Relaxed structures from a DFT study of Ru on Ge's site in GeTe (R3m)

They can include metastable forms and reference structures, such as a clean host or a free molecule. Learned potentials proposed many of the starting structures, and made any amorphous part.

A periodic cell (Ge49RuTe50), relaxed in r2SCAN+rVV10:
100
Lattice="10.4285 -6.0209 -7.205 0 12.0418 -7.205 10.4285 6.0209 7.205" pbc="T T T"
Ge 10.433 3.645 -10.87
Ge 8.373 7.215 -10.876
Ge 12.491 7.217 -10.875
Te 10.433 -1.203 -9.388
Te 8.357 2.418 -9.378
Te 12.512 2.42 -9.377
Te 6.27 6.023 -9.381
Te 10.434 6.027 -9.377
Te 14.596 6.022 -9.381
Te 4.172 9.642 -9.388
Te 8.353 9.63 -9.381
Te 12.513 9.629 -9.38
Te 16.694 9.641 -9.387
Ge 10.433 1.179 -7.252
Ge 8.341 4.814 -7.226
Ge 12.528 4.815 -7.227
Ge 6.245 8.438 -7.246
Ge 10.433 8.44 -7.224
Ge 14.621 8.438 -7.248
Te 10.436 -3.822 -5.952
Te 1.901 10.947 -5.966
Te 18.969 10.943 -5.964
Te 8.356 -0.037 -5.782
Te 12.51 -0.034 -5.781
Te 6.238 3.599 -5.751
Te 10.435 3.596 -5.778
Te 14.628 3.599 -5.751
Te 8.338 7.231 -5.774
Te 12.531 7.232 -5.776
Te 4.151 7.253 -5.78
Te 16.715 7.253 -5.779
Te 6.229 10.843 -5.785
Te 14.638 10.844 -5.784
Te 10.434 10.879 -5.741
Ge 6.266 -1.214 -3.639
Ge 10.433 -1.188 -3.63
Ge 14.599 -1.216 -3.639
Ge 4.154 2.399 -3.573
Ge 8.334 2.413 -3.632
Ge 12.537 2.412 -3.63
Ge 16.719 2.399 -3.575
Ge 2.079 6.035 -3.635
Ge 6.246 6.018 -3.638
Ge 10.433 6.018 -3.65
Ge 14.619 6.017 -3.636
Ge 18.787 6.035 -3.635
Ge 4.18 9.635 -3.634
Ge 8.342 9.641 -3.635
Ge 12.523 9.64 -3.635
Ge 16.689 9.638 -3.636
Ge 6.246 13.252 -3.638
Ge 10.433 13.252 -3.592
Ge 14.621 13.252 -3.638
Te 6.249 1.2 -2.166
Te 10.436 1.193 -2.175
Te 14.625 1.199 -2.166
Te 4.166 4.81 -2.165
Te 8.338 4.813 -2.18
Te 12.53 4.811 -2.18
Te 16.703 4.81 -2.165
Te 6.24 8.437 -2.18
Te 10.433 8.435 -2.187
Te 14.629 8.438 -2.181
Te 8.35 12.05 -2.166
Te 12.518 12.052 -2.168
Te 1.924 1.105 -2.094
Te 18.943 1.107 -2.097
Te 10.436 15.875 -2.072
Ge 4.154 0 -0.029
Ge 8.337 0.018 -0.025
Ge 12.528 0.019 -0.026
Ge 16.715 -0.002 -0.028
Ge 2.077 3.6 -0.031
Ge 6.249 3.611 -0.029
Ge 10.433 3.614 -0.03
Ge 14.614 3.612 -0.031
Ge 18.791 3.598 -0.034
Ge 4.174 7.214 -0.026
Ge 8.344 7.239 -0.031
Ge 12.524 7.238 -0.033
Ge 16.693 7.215 -0.025
Ge 6.264 10.853 -0.025
Ge 10.435 10.858 -0.033
Ge 14.601 10.854 -0.024
Ge 8.354 14.483 -0.037
Ge 12.511 14.484 -0.036
Te 4.171 2.406 1.43
Te 8.347 2.427 1.434
Te 12.52 2.424 1.433
Te 16.695 2.407 1.428
Te 6.271 6.014 1.432
Te 10.434 6.027 1.42
Te 14.598 6.017 1.432
Te 8.351 9.638 1.428
Te 12.518 9.638 1.431
Te 10.433 13.255 1.422
Ge 8.35 4.818 3.539
Ge 12.518 4.818 3.536
Ge 10.433 8.434 3.536
Ru 10.431 6.026 6.941

A periodic cell (Ge49RuTe50, charge -2), relaxed in r2SCAN+rVV10:
100
Lattice="10.4285 -6.0209 -7.205 0 12.0418 -7.205 10.4285 6.0209 7.205" pbc="T T T"
Ge 8.309 7.26 -10.952
Ge 10.449 3.587 -10.925
Ge 12.554 7.233 -10.936
Te 6.306 6.055 -9.552
Te 10.368 6.073 -9.567
Te 8.357 9.603 -9.55
Te 10.487 -1.182 -9.382
Te 8.366 2.41 -9.415
Te 12.539 2.429 -9.399
Te 14.618 6.02 -9.403
Te 12.546 9.638 -9.422
Te 16.717 9.601 -9.387
Te 4.157 9.665 -9.394
Ge 8.359 4.826 -7.276
Ge 6.282 8.434 -7.292
Ge 10.452 8.442 -7.281
Ge 6.268 1.241 -7.239
Ge 10.435 1.242 -7.224
Ge 12.57 4.819 -7.245
Ge 14.603 8.446 -7.23
Ge 2.139 8.484 -7.21
Ge 16.774 11.929 -7.152
Ge 4.167 12.001 -7.21
Ge 8.47 -2.382 -7.145
Te 10.64 -3.578 -5.756
Te 12.545 0.043 -5.792
Te 14.62 3.63 -5.767
Te 6.278 3.651 -5.792
Te 10.442 3.654 -5.789
Te 4.219 7.232 -5.804
Te 8.364 7.236 -5.814
Te 12.514 7.237 -5.791
Te 16.687 7.217 -5.792
Te 18.875 10.67 -5.766
Te 6.296 10.821 -5.809
Te 10.432 10.832 -5.806
Te 2.098 10.854 -5.76
Te 8.352 0.067 -5.695
Te 14.578 10.836 -5.706
Ge 10.493 -1.306 -3.835
Ge 4.075 9.714 -3.782
Ge 16.822 9.658 -3.833
Ge 6.245 -1.174 -3.713
Ge 2.109 6.049 -3.662
Ge 6.27 13.244 -3.665
Ge 14.591 13.281 -3.719
Ge 14.639 -1.192 -3.643
Ge 4.191 2.415 -3.621
Ge 8.358 2.395 -3.615
Ge 12.538 2.393 -3.619
Ge 18.801 6.012 -3.637
Ge 6.29 6.075 -3.628
Ge 10.428 6.053 -3.638
Ge 14.645 6.053 -3.623
Ge 8.34 9.626 -3.628
Ge 12.563 9.669 -3.617
Ge 10.462 13.263 -3.627
Ge 16.786 2.383 -3.508
Te 2.121 1.227 -2.154
Te 10.451 1.211 -2.171
Te 12.509 4.847 -2.196
Te 4.198 4.857 -2.186
Te 8.355 4.856 -2.164
Te 10.432 8.448 -2.167
Te 14.632 8.45 -2.175
Te 6.256 8.461 -2.176
Te 8.347 12.036 -2.187
Te 10.448 15.647 -2.161
Te 14.631 1.219 -2.133
Te 6.27 1.277 -2.125
Te 16.707 4.831 -2.134
Te 12.49 12.035 -2.131
Te 18.844 1.188 -1.937
Ge 8.373 0.045 -0.055
Ge 12.518 0.004 -0.052
Ge 6.292 3.621 -0.078
Ge 10.425 3.615 -0.104
Ge 2.17 3.659 -0.093
Ge 14.529 3.675 -0.125
Ge 4.232 7.256 -0.056
Ge 8.34 7.252 -0.083
Ge 12.52 7.256 -0.094
Ge 6.286 10.815 -0.058
Ge 10.458 10.844 -0.067
Ge 8.372 14.388 -0.096
Ge 14.588 10.824 -0.044
Ru 18.592 1.333 1.019
Te 4.213 2.423 1.413
Te 8.358 2.426 1.426
Te 12.486 2.424 1.398
Te 6.281 6.049 1.423
Te 10.432 6.037 1.385
Te 14.585 6.073 1.406
Te 8.357 9.647 1.426
Te 12.521 9.644 1.434
Te 10.461 13.243 1.418
Te 16.406 2.615 1.582
Ge 8.388 4.822 3.643
Ge 12.506 4.851 3.554
Ge 10.463 8.42 3.65

A periodic cell (Ge49RuTe50, charge -4), relaxed in r2SCAN+rVV10:
100
Lattice="10.4285 -6.0209 -7.205 0 12.0418 -7.205 10.4285 6.0209 7.205" pbc="T T T"
Ge 8.381 7.218 -11.155
Ge 10.477 3.634 -10.867
Ge 12.533 7.183 -10.869
Te 6.288 6.05 -9.527
Te 8.344 9.616 -9.513
Te 10.482 -1.204 -9.426
Te 8.363 2.423 -9.429
Te 12.553 2.401 -9.422
Te 14.641 6.008 -9.424
Te 4.162 9.647 -9.4
Te 12.527 9.628 -9.436
Te 16.722 9.6 -9.437
Te 10.529 5.974 -9.336
Ge 12.466 4.865 -7.38
Ge 10.421 1.206 -7.262
Ge 8.361 4.814 -7.306
Ge 6.274 8.426 -7.341
Ge 10.448 8.428 -7.315
Ge 14.611 8.451 -7.263
Ge 2.127 8.489 -7.235
Ge 4.154 11.988 -7.247
Te 6.292 10.814 -5.851
Te 10.586 -3.605 -5.78
Te 8.33 0.003 -5.771
Te 12.535 0.034 -5.806
Te 6.276 3.629 -5.824
Te 10.439 3.631 -5.821
Te 4.215 7.227 -5.835
Te 8.357 7.228 -5.848
Te 12.517 7.229 -5.821
Te 16.681 7.216 -5.807
Te 18.863 10.721 -5.787
Te 10.434 10.825 -5.836
Te 2.09 10.853 -5.773
Te 14.606 10.863 -5.774
Te 14.633 3.616 -5.748
Ge 10.438 -1.34 -3.84
Ge 4.082 9.697 -3.809
Ge 16.815 9.714 -3.841
Ge 6.275 -1.191 -3.71
Ge 14.628 -1.207 -3.67
Ge 12.55 2.399 -3.654
Ge 16.746 2.389 -3.69
Ge 2.09 6.029 -3.709
Ge 10.435 6.042 -3.696
Ge 14.645 6.032 -3.655
Ge 18.801 6.017 -3.652
Ge 6.268 6.061 -3.66
Ge 8.33 9.632 -3.66
Ge 12.545 9.668 -3.65
Ge 14.612 13.236 -3.722
Ge 6.269 13.254 -3.716
Ge 10.438 13.261 -3.657
Ge 4.17 2.418 -3.646
Ge 8.342 2.395 -3.649
Te 2.102 1.208 -2.194
Te 10.448 1.213 -2.202
Te 14.646 1.203 -2.168
Te 18.85 1.165 -2.185
Te 8.351 4.845 -2.208
Te 12.501 4.848 -2.23
Te 16.72 4.801 -2.163
Te 4.177 4.854 -2.208
Te 6.256 8.447 -2.202
Te 10.425 8.442 -2.212
Te 14.623 8.44 -2.207
Te 8.329 12.037 -2.213
Te 10.443 15.647 -2.201
Te 6.261 1.298 -2.129
Te 12.447 12.014 -2.135
Ge 8.37 -0.039 -0.169
Ge 16.757 -0.071 -0.111
Ge 12.509 0.003 -0.092
Ge 2.136 3.649 -0.088
Ge 6.282 3.571 -0.113
Ge 10.41 3.578 -0.142
Ge 18.877 3.602 -0.109
Ge 14.533 3.661 -0.131
Ge 16.687 7.242 -0.086
Ge 8.336 7.251 -0.08
Ge 12.537 7.273 -0.132
Ge 10.489 10.869 -0.109
Ge 14.646 10.851 -0.148
Ge 8.351 14.421 -0.093
Ge 4.231 7.277 -0.036
Ge 6.267 10.796 -0.038
Ru 18.424 1.414 0.856
Te 4.198 2.409 1.394
Te 8.353 2.381 1.368
Te 12.465 2.414 1.367
Te 6.283 6.029 1.422
Te 10.44 6.029 1.364
Te 14.578 6.072 1.371
Te 8.367 9.641 1.423
Te 12.553 9.662 1.374
Te 10.451 13.247 1.397
Te 16.329 2.63 1.652
Ge 8.398 4.801 3.494
Ge 12.512 4.832 3.536
Ge 10.468 8.397 3.504

A periodic cell (Ge49RuTe50, charge -3, atomic moments summing to 0.8 μB), relaxed in r2SCAN+rVV10:
100
Lattice="10.4285 -6.0209 -7.205 0 12.0418 -7.205 10.4285 6.0209 7.205" pbc="T T T"
Ge 10.426 3.609 -10.905
Ge 8.388 7.203 -10.897
Ge 12.513 7.222 -10.927
Te 6.305 5.981 -9.451
Te 4.486 9.474 -9.475
Te 10.45 -1.208 -9.413
Te 8.352 2.417 -9.414
Te 12.525 2.428 -9.43
Te 10.443 6.02 -9.41
Te 14.603 6.015 -9.439
Te 8.408 9.636 -9.437
Te 12.53 9.647 -9.422
Te 16.681 9.641 -9.422
Ru 2.373 10.473 -8.39
Ge 10.451 1.242 -7.295
Ge 8.364 4.813 -7.252
Ge 12.534 4.819 -7.251
Ge 6.317 8.413 -7.298
Ge 10.45 8.425 -7.252
Ge 14.608 8.403 -7.287
Ge 4.063 11.901 -7.259
Ge 8.413 -2.387 -7.211
Ge 12.504 -2.376 -7.184
Ge 18.767 8.493 -7.241
Ge 16.729 11.993 -7.225
Te 10.45 -3.583 -5.751
Te 8.372 0.057 -5.81
Te 12.533 0.073 -5.791
Te 6.265 3.621 -5.784
Te 10.455 3.622 -5.788
Te 14.615 3.632 -5.799
Te 4.231 7.239 -5.826
Te 8.426 7.19 -5.753
Te 12.54 7.24 -5.768
Te 16.678 7.207 -5.801
Te 6.278 10.779 -5.821
Te 10.442 10.841 -5.81
Te 14.604 10.802 -5.826
Te 18.8 10.85 -5.778
Te 2.005 10.926 -5.646
Ge 4.046 9.705 -3.876
Ge 10.472 -1.336 -3.816
Ge 16.832 9.684 -3.833
Ge 14.586 -1.278 -3.749
Ge 6.364 -1.147 -3.737
Ge 2.104 6.02 -3.653
Ge 18.811 6.042 -3.673
Ge 8.31 9.643 -3.664
Ge 6.247 13.241 -3.669
Ge 14.639 13.162 -3.745
Ge 4.127 2.318 -3.635
Ge 8.347 2.408 -3.615
Ge 12.543 2.434 -3.59
Ge 16.707 2.415 -3.617
Ge 6.252 6.043 -3.625
Ge 10.422 6.041 -3.637
Ge 14.635 6.045 -3.623
Ge 12.542 9.621 -3.628
Ge 10.424 13.312 -3.647
Te 6.256 1.194 -2.163
Te 10.443 1.231 -2.168
Te 18.777 1.214 -2.169
Te 4.174 4.808 -2.185
Te 8.345 4.845 -2.161
Te 16.726 4.851 -2.171
Te 6.249 8.454 -2.204
Te 10.438 8.453 -2.175
Te 14.628 8.459 -2.193
Te 8.352 12.052 -2.195
Te 12.541 12.116 -2.164
Te 10.318 15.684 -2.166
Te 2.038 1.173 -2.13
Te 14.624 1.252 -2.143
Te 12.541 4.852 -2.146
Ge 8.356 -0.007 -0.08
Ge 12.509 -0.016 -0.115
Ge 10.444 3.573 -0.092
Ge 14.613 3.564 -0.096
Ge 8.354 7.246 -0.107
Ge 12.54 7.239 -0.07
Ge 16.661 7.237 -0.074
Ge 4.199 7.256 -0.092
Ge 6.269 10.826 -0.088
Ge 14.624 10.801 -0.076
Ge 10.436 10.854 -0.054
Ge 12.6 14.342 -0.126
Ge 6.229 3.638 -0.003
Te 8.352 2.408 1.405
Te 12.534 2.375 1.4
Te 16.716 2.408 1.402
Te 10.414 6.049 1.385
Te 14.625 6.035 1.423
Te 6.274 6.072 1.414
Te 8.365 9.65 1.413
Te 12.533 9.656 1.411
Te 10.444 13.29 1.392
Te 4.167 2.524 1.521
Ge 8.315 4.881 3.51
Ge 10.402 8.364 3.519
Ge 12.514 4.738 3.552

A periodic cell (Ge24RuTe25, charge -3, atomic moments summing to 0.8 μB), relaxed in r2SCAN+rVV10:
50
Lattice="0 0 -10.8076 10.4285 6.0209 -3.6025 0 -12.0418 -3.6025" pbc="T T T"
Ge 8.328 -4.844 -14.501
Te 0.161 -9.685 -12.963
Te 6.234 -6.057 -12.941
Te 8.328 -2.463 -12.95
Te 6.234 1.228 -12.899
Te 2.023 -6.09 -12.829
Te 4.11 -2.452 -12.817
Te 8.42 4.637 -12.843
Ge 0.027 -7.389 -11.104
Ge 8.521 0.007 -11.063
Ge 6.425 3.62 -11.12
Ge 4.265 -7.286 -11.014
Ge 2.256 -3.627 -10.948
Ge 10.354 3.501 -10.862
Ge 6.332 -3.705 -10.834
Ge 4.109 -0.158 -10.767
Te 2.022 -1.238 -9.366
Te 2.088 -8.471 -9.312
Te 0.001 -4.92 -9.261
Te 4.223 -4.87 -9.311
Te 8.373 -4.923 -9.267
Te 8.322 2.322 -9.326
Te 4.157 2.35 -9.255
Te 6.231 -1.299 -9.241
Ge 4.099 -2.306 -7.575
Ge 0.176 -9.642 -7.431
Ge 2.167 1.2 -7.394
Ge 8.417 4.761 -7.379
Ge 2.057 -6.095 -7.274
Ge 6.383 -6.027 -7.339
Ge 6.205 1.157 -7.252
Ge 8.451 -2.525 -7.249
Ru 8.055 -4.684 -6.116
Te 0.048 -7.303 -5.788
Te 6.309 3.556 -5.794
Te 4.194 -7.233 -5.661
Te 2.043 -3.684 -5.656
Te 0.024 -0.075 -5.746
Te 4.153 0.002 -5.707
Te 8.291 -0.117 -5.622
Te 5.887 -3.454 -5.514
Ge 2.24 -8.377 -3.793
Ge 0.145 -4.755 -3.759
Ge 6.373 -1.248 -3.765
Ge 4.207 -4.825 -3.726
Ge 2.066 -1.264 -3.696
Ge 8.269 2.214 -3.653
Ge 4.108 2.345 -3.703
Te 0.019 -2.448 -2.19
Te 2.091 1.18 -2.153

A periodic cell (Ge24RuTe25, charge -3, atomic moments summing to 0.8 μB), relaxed in r2SCAN+rVV10:
50
Lattice="0 0 -10.8076 10.4285 6.0209 -3.6025 0 -12.0418 -3.6025" pbc="T T T"
Ge 10.408 -1.316 -14.654
Ge 8.229 -4.944 -14.503
Te 6.24 1.184 -12.956
Te 2.059 -6.064 -12.869
Te 6.258 -6.064 -12.895
Te 4.171 -2.489 -12.918
Te 8.336 -2.454 -12.925
Te 0.04 -9.754 -12.805
Te 8.34 4.761 -12.836
Ge 8.263 -0.048 -11.001
Ge 6.376 3.638 -11.033
Ge 4.13 -7.342 -10.895
Ge 2.04 -3.721 -10.887
Ge 10.322 3.575 -10.886
Ge 6.34 -3.697 -10.847
Ge 4.109 -0.107 -10.767
Te 2.103 -8.457 -9.307
Te 0.024 -4.862 -9.33
Te 4.229 -4.87 -9.333
Te 2.133 -1.287 -9.265
Te 6.391 -1.243 -9.295
Te 8.328 2.374 -9.335
Te 8.296 -4.962 -9.224
Te 4.212 2.302 -9.221
Ru 10.406 -3.315 -8.502
Ge 2.11 -6.063 -7.391
Ge 4.034 -2.464 -7.398
Ge 0.003 -9.614 -7.327
Ge 8.397 -2.504 -7.308
Ge 2.097 1.115 -7.316
Ge 6.138 1.159 -7.311
Ge 8.345 4.726 -7.301
Ge 6.186 -6.116 -7.177
Ge 10.38 1.242 -7.138
Te 0.011 -6.908 -5.792
Te 2.119 -3.633 -5.775
Te 4.096 -7.305 -5.675
Te 0.009 -0.086 -5.715
Te 4.194 -0.055 -5.707
Te 8.378 -0.043 -5.689
Te 6.285 3.573 -5.716
Te 6.216 -3.728 -5.582
Ge 4.246 -4.832 -3.791
Ge 2.023 -1.307 -3.668
Ge 6.214 -1.334 -3.672
Ge 4.058 2.314 -3.679
Ge 1.955 -8.517 -3.58
Ge 8.271 2.321 -3.649
Te 2.14 1.068 -2.06
Te 0.042 -2.369 -2.035

A periodic cell (Ge24RuTe25, charge +1, net moment 1 μB), relaxed in HSE06:
50
Lattice="0 0 -10.8076 10.4285 6.0209 -3.6025 0 -12.0418 -3.6025" pbc="T T T"
Ge 8.351 -4.847 -14.449
Ge 10.396 -1.187 -14.409
Te 0.026 -9.857 -13.216
Te 8.545 4.93 -13.133
Te 2.11 -6.054 -12.956
Te 6.303 1.231 -12.963
Te 6.301 -6.027 -12.933
Te 4.229 -2.41 -12.937
Te 8.368 -2.404 -12.926
Ge 2.032 -3.639 -10.855
Ge 6.156 -3.586 -10.871
Ge 4.141 -0.004 -10.867
Ge 4.149 -7.255 -10.837
Ge 10.403 -3.624 -10.849
Ge 8.304 0.003 -10.843
Ge 6.257 3.609 -10.84
Ge 10.409 3.628 -10.847
Te 1.908 -1.075 -9.612
Te 4.176 -4.781 -9.357
Te 6.245 -1.172 -9.352
Te 4.211 2.428 -9.363
Te 2.112 -8.443 -9.328
Te 0.017 -4.825 -9.346
Te 8.362 2.444 -9.329
Te 8.525 -4.872 -9.227
Ge 8.297 -2.448 -7.253
Ge 10.405 1.1 -7.267
Ge 2.081 -6.009 -7.225
Ge 6.263 -6.045 -7.249
Ge 4.174 -2.452 -7.205
Ge 2.056 1.185 -7.238
Ge 6.224 1.194 -7.234
Ge 8.324 4.803 -7.222
Te 4.22 -7.205 -5.759
Te 8.382 -0.02 -5.755
Te 0.03 -7.178 -5.732
Te 2.105 -3.596 -5.722
Te 6.264 -3.6 -5.743
Te 0.025 0.009 -5.721
Te 4.176 0.024 -5.727
Te 6.268 3.616 -5.717
Ru 10.408 6.005 -3.925
Ge 2.071 -8.46 -3.663
Ge 4.157 -4.858 -3.639
Ge 2.065 -1.225 -3.645
Ge 6.267 -1.22 -3.623
Ge 4.158 2.396 -3.641
Ge 8.328 2.419 -3.647
Te 1.974 1.136 -2.088
Te 0.045 -2.228 -2.024

A periodic cell (Ge24RuTe25), relaxed in HSE06:
50
Lattice="0 0 -10.8076 10.4285 6.0209 -3.6025 0 -12.0418 -3.6025" pbc="T T T"
Ge 8.35 -4.854 -14.465
Ge 10.391 -1.178 -14.429
Te 0.026 -9.846 -13.183
Te 8.548 4.931 -13.133
Te 2.101 -6.054 -12.965
Te 6.28 -6.025 -12.955
Te 6.29 1.221 -12.963
Te 4.218 -2.415 -12.927
Te 8.36 -2.411 -12.945
Ge 4.139 -0.017 -10.858
Ge 8.312 0.001 -10.857
Ge 10.403 3.631 -10.862
Ge 4.153 -7.263 -10.839
Ge 2.071 -3.599 -10.843
Ge 6.207 -3.598 -10.815
Ge 10.402 -3.621 -10.845
Ge 6.258 3.609 -10.829
Te 1.918 -1.081 -9.579
Te 0.015 -4.822 -9.36
Te 6.24 -1.179 -9.362
Te 8.353 2.425 -9.351
Te 2.108 -8.442 -9.334
Te 8.516 -4.902 -9.251
Te 4.183 -4.78 -9.331
Te 4.212 2.429 -9.341
Ge 2.075 1.194 -7.262
Ge 8.337 4.811 -7.258
Ge 2.076 -6.014 -7.225
Ge 6.263 -6.047 -7.24
Ge 4.178 -2.461 -7.225
Ge 8.352 -2.434 -7.242
Ge 6.219 1.202 -7.236
Ge 10.419 1.152 -7.21
Te 4.205 -7.211 -5.759
Te 6.264 -3.603 -5.758
Te 0.021 -7.186 -5.723
Te 2.096 -3.601 -5.74
Te 0.023 0.009 -5.743
Te 4.175 0.019 -5.734
Te 8.385 -0.014 -5.727
Te 6.26 3.611 -5.734
Ru 10.417 6.01 -3.882
Ge 2.057 -8.454 -3.653
Ge 4.159 -4.85 -3.653
Ge 2.068 -1.226 -3.642
Ge 6.261 -1.221 -3.623
Ge 4.143 2.387 -3.645
Ge 8.326 2.42 -3.638
Te 1.956 1.125 -2.086
Te 0.015 -2.222 -2.049

A periodic cell (Ge24RuTe25, charge -1, net moment 1 μB), relaxed in HSE06:
50
Lattice="0 0 -10.8076 10.4285 6.0209 -3.6025 0 -12.0418 -3.6025" pbc="T T T"
Ge 8.336 -4.858 -14.487
Ge 10.38 -1.228 -14.471
Te 0.021 -9.809 -13.128
Te 8.568 4.939 -13.14
Te 2.097 -6.035 -12.969
Te 6.275 -6.019 -12.955
Te 8.348 -2.423 -12.957
Te 6.277 1.212 -12.963
Te 4.227 -2.42 -12.915
Ge 4.131 -7.284 -10.853
Ge 8.32 -0.005 -10.866
Ge 10.394 3.619 -10.885
Ge 2.08 -3.605 -10.828
Ge 6.25 -3.642 -10.803
Ge 10.384 -3.629 -10.827
Ge 4.129 -0.059 -10.849
Ge 6.262 3.608 -10.831
Te 1.949 -1.109 -9.525
Te 0.013 -4.834 -9.37
Te 6.26 -1.198 -9.367
Te 8.36 2.415 -9.351
Te 2.091 -8.452 -9.333
Te 4.186 -4.802 -9.339
Te 4.205 2.424 -9.346
Te 8.519 -4.919 -9.206
Ge 4.131 -2.448 -7.271
Ge 2.053 1.181 -7.273
Ge 6.192 1.191 -7.251
Ge 6.26 -6.053 -7.238
Ge 2.07 -6.028 -7.245
Ge 8.353 -2.429 -7.229
Ge 10.406 1.206 -7.197
Ge 8.343 4.813 -7.24
Te 4.194 -7.222 -5.759
Te 2.081 -3.607 -5.754
Te 6.255 -3.601 -5.769
Te 0.023 -7.18 -5.713
Te 0.013 0 -5.747
Te 4.16 0.006 -5.734
Te 8.372 -0.005 -5.736
Te 6.249 3.603 -5.734
Ge 4.157 -4.842 -3.661
Ge 2.018 -8.447 -3.646
Ge 2.055 -1.243 -3.625
Ge 6.245 -1.223 -3.643
Ge 4.147 2.387 -3.649
Ge 8.319 2.417 -3.637
Te 1.96 1.123 -2.075
Te 0.006 -2.215 -2.004
Ru 0.019 0.007 -0.261

A periodic cell (Ge24RuTe25, charge -2), relaxed in HSE06:
50
Lattice="0 0 -10.8076 10.4285 6.0209 -3.6025 0 -12.0418 -3.6025" pbc="T T T"
Ge 8.369 -4.784 -14.457
Te 6.355 -5.983 -13.069
Te 8.385 -2.442 -13.051
Te 0.186 -9.642 -12.985
Te 4.175 -2.416 -12.952
Te 6.295 1.24 -12.956
Te 2.097 -6.062 -12.893
Te 8.389 4.668 -12.883
Ge 0.104 -7.318 -11.13
Ge 6.434 3.639 -11.085
Ge 4.199 -7.274 -10.911
Ge 8.371 0.007 -10.879
Ge 10.412 3.565 -10.945
Ge 6.386 -3.67 -10.828
Ge 2.144 -3.647 -10.822
Ge 4.181 -0.09 -10.806
Te 2.149 -8.427 -9.411
Te 0.054 -4.879 -9.383
Te 4.256 -4.831 -9.361
Te 2.105 -1.21 -9.371
Te 6.323 -1.232 -9.37
Te 8.383 2.391 -9.364
Te 4.195 2.386 -9.337
Te 8.435 -4.842 -9.248
Ge 3.996 -2.352 -7.47
Ge 2.199 1.214 -7.406
Ge 0.057 -9.678 -7.265
Ge 2.077 -6.059 -7.332
Ge 6.242 1.223 -7.299
Ge 8.431 4.789 -7.314
Ge 6.331 -6.069 -7.157
Ge 8.494 -2.484 -7.181
Ru 8.157 -4.697 -6.045
Te 0.013 -0.003 -5.892
Te 0.07 -7.257 -5.82
Te 2.104 -3.612 -5.825
Te 4.195 0.029 -5.769
Te 6.34 3.599 -5.831
Te 4.183 -7.224 -5.696
Te 8.357 0.002 -5.705
Te 5.963 -3.462 -5.585
Ge 4.277 -4.809 -3.77
Ge 2.228 -8.375 -3.745
Ge 2.135 -1.26 -3.703
Ge 6.266 -1.288 -3.674
Ge 4.145 2.347 -3.693
Ge 8.337 2.278 -3.702
Ge 0.015 -4.84 -3.61
Te 0.056 -2.441 -2.214
Te 2.122 1.177 -2.189

A periodic cell (Ge24RuTe25, charge -3, net moment 1 μB), relaxed in HSE06:
50
Lattice="0 0 -10.8076 10.4285 6.0209 -3.6025 0 -12.0418 -3.6025" pbc="T T T"
Te 8.266 -7.21 -16.456
Te 10.386 -3.523 -16.475
Ge 6.356 -8.321 -14.628
Ge 10.321 -1.321 -14.603
Ge 8.277 -4.876 -14.487
Ge 8.198 2.389 -14.318
Te 6.221 -6.013 -12.965
Te 10.348 -5.978 -12.957
Te 4.422 -2.544 -13.011
Te 8.334 -2.384 -13.01
Te 2.115 -5.888 -12.918
Te 6.124 1.172 -12.887
Te 4.091 -9.549 -12.845
Te 10.271 1.21 -12.779
Ru 2.352 -1.358 -12.059
Ge 8.394 0.092 -10.986
Ge 2.023 -10.782 -10.896
Ge 4.081 -7.314 -10.907
Ge 8.277 -7.165 -10.872
Ge 10.326 -3.622 -10.873
Ge 2.039 -3.484 -10.888
Ge 10.275 3.562 -10.893
Ge 6.26 -3.652 -10.743
Ge 4.045 -0.079 -10.713
Te 10.358 -1.18 -9.355
Te 2.043 -8.388 -9.34
Te 6.227 -8.388 -9.341
Te 4.16 -4.766 -9.319
Te 8.385 -4.798 -9.273
Te 6.197 -1.227 -9.269
Te 8.3 2.43 -9.323
Te 1.983 -1.11 -9.199
Ge 4.063 -2.368 -7.469
Ge 4.032 -9.692 -7.265
Ge 1.96 -5.983 -7.269
Ge 6.138 1.226 -7.273
Ge 6.148 -6.03 -7.229
Ge 8.245 -2.376 -7.221
Ge 10.41 1.317 -7.238
Te 4.125 -7.229 -5.769
Te 2.028 -3.611 -5.771
Te 1.994 -10.741 -5.677
Te 6.216 -3.565 -5.741
Te 4.154 0.033 -5.737
Te 8.315 0.08 -5.749
Te 10.315 3.643 -5.649
Ge 4.106 -4.863 -3.772
Ge 6.24 -1.167 -3.763
Ge 2.099 -1.209 -3.667
Ge 1.981 -8.409 -3.545

A periodic cell (Ge24RuTe25, charge -4), relaxed in HSE06:
50
Lattice="0 0 -10.8076 10.4285 6.0209 -3.6025 0 -12.0418 -3.6025" pbc="T T T"
Ge 8.377 -4.755 -14.8
Ge 6.261 -1.302 -14.402
Te 0.173 -9.675 -12.893
Te 6.259 -6.035 -12.912
Te 4.19 -2.416 -12.873
Te 8.377 -2.406 -12.911
Te 6.305 1.273 -12.922
Te 8.396 4.737 -12.886
Te 2.083 -6.073 -12.839
Ge 0.07 -7.371 -11.071
Ge 4.308 -7.253 -11.062
Ge 8.414 -0.087 -10.995
Ge 6.407 3.668 -11.03
Ge 6.357 -3.672 -10.906
Ge 10.424 3.56 -10.895
Ge 2.139 -3.65 -10.803
Ge 4.177 -0.119 -10.84
Te 2.107 -1.197 -9.37
Te 2.119 -8.443 -9.317
Te 8.405 -4.884 -9.336
Te 0.056 -4.839 -9.304
Te 4.242 -4.826 -9.319
Te 6.342 -1.238 -9.34
Te 4.208 2.401 -9.307
Te 8.395 2.384 -9.349
Ge 4.033 -2.389 -7.472
Ge 2.091 -6.087 -7.358
Ge 8.439 -2.416 -7.428
Ge 8.404 4.728 -7.359
Ge 0.115 -9.667 -7.341
Ge 6.322 -6.009 -7.276
Ge 2.152 1.172 -7.281
Ge 6.26 1.208 -7.291
Ru 8.119 -4.578 -6.431
Te 0.098 -7.252 -5.79
Te 2.119 -3.618 -5.813
Te 6.34 3.584 -5.785
Te 0.116 -0.041 -5.705
Te 4.256 0.023 -5.708
Te 8.378 -0.03 -5.723
Te 4.167 -7.226 -5.64
Te 5.975 -3.452 -5.526
Ge 2.053 -1.21 -3.798
Ge 2.199 -8.384 -3.73
Ge 4.286 -4.85 -3.727
Ge 8.318 2.338 -3.683
Ge 4.119 2.35 -3.697
Ge 0.019 -4.826 -3.608
Te 0.065 -2.43 -2.201
Te 2.139 1.171 -2.144
